Monoclinic SrY3Au4Al4 from first principles

This crystal was modelled from CaAuAl (Pnma) by replacing Ca by Sr, then replacing 75% of the Sr by Y in an ordered pattern.

VASP relaxed the cell in r2SCAN, with PBE PAW potentials (Al, Sr_sv, Y_sv, Au), a 450 eV cutoff, Gaussian smearing of 0.1 eV. That geometry also served for v2-sregTM (VASP). A copy was also relaxed with PBEsol (VASP) and the machine-learned potential MACE-MPA-0.

Computing times, on virtual CPUs of a shared AMD EPYC server
Method | k-points | One run
r2SCAN (VASP) | 4×7×4 | not given
r2SCAN (GPAW) | 4×7×4 | 4.1 min on 8 CPUs
PBEsol (VASP) | 4×7×4 | not given
v2-sregTM (VASP) | 4×7×4 | not given
MACE-MPA-0 | n/a | under 1 s on 1 CPU
One run is the wall time to compute the 12-atom cell from scratch, at fixed geometry with those k-points, plus any analysis of its bands, orbitals and charges, which differs between methods.

v2-sregTM is a simplified and regularised form of Tao and Mo's meta-GGA. The density of states is a broadened average over interpolated bands, and can be 20% or more from the value at the Fermi level itself.

Property | r2SCAN | PBEsol | MACE-MPA-0 | v2-sregTM
Formation energy (eV/atom) | −0.822 | −0.770 | −0.738 | n/a
Volume per atom (Å³) | 21.45 | 20.92 | 21.77 | n/a
Bulk modulus (GPa) | n/a | n/a | 70 | n/a
Density of states within 0.4 eV of E_F (states/eV per atom) | 0.51 | 0.57 | n/a | 0.56

It has no band gap in r2SCAN.

At 0 K, MACE-MPA-0 finds no imaginary vibration in a supercell of 24 atoms. Its r2SCAN energy of mixing from SrAuAl and YAuAl in the Pnma structure is +24 meV/atom.

The crystal is monoclinic (Pm). Its primitive cell in extended XYZ format, in Å:
12
Lattice="7.3374 0 0.0042 0 4.4976 0 0.005 0 7.8008" pbc="T T T"
Al 4.91 1.124 0.592
Al 2.412 3.373 7.176
Al 6.058 3.373 4.552
Al 1.408 1.124 3.317
Y 3.726 1.124 5.461
Y 3.62 3.373 2.358
Y 0.064 1.124 6.207
Sr 7.275 3.373 1.534
Au 5.686 1.124 3.238
Au 1.556 3.373 4.662
Au 5.145 3.373 7.029
Au 2.193 1.124 0.705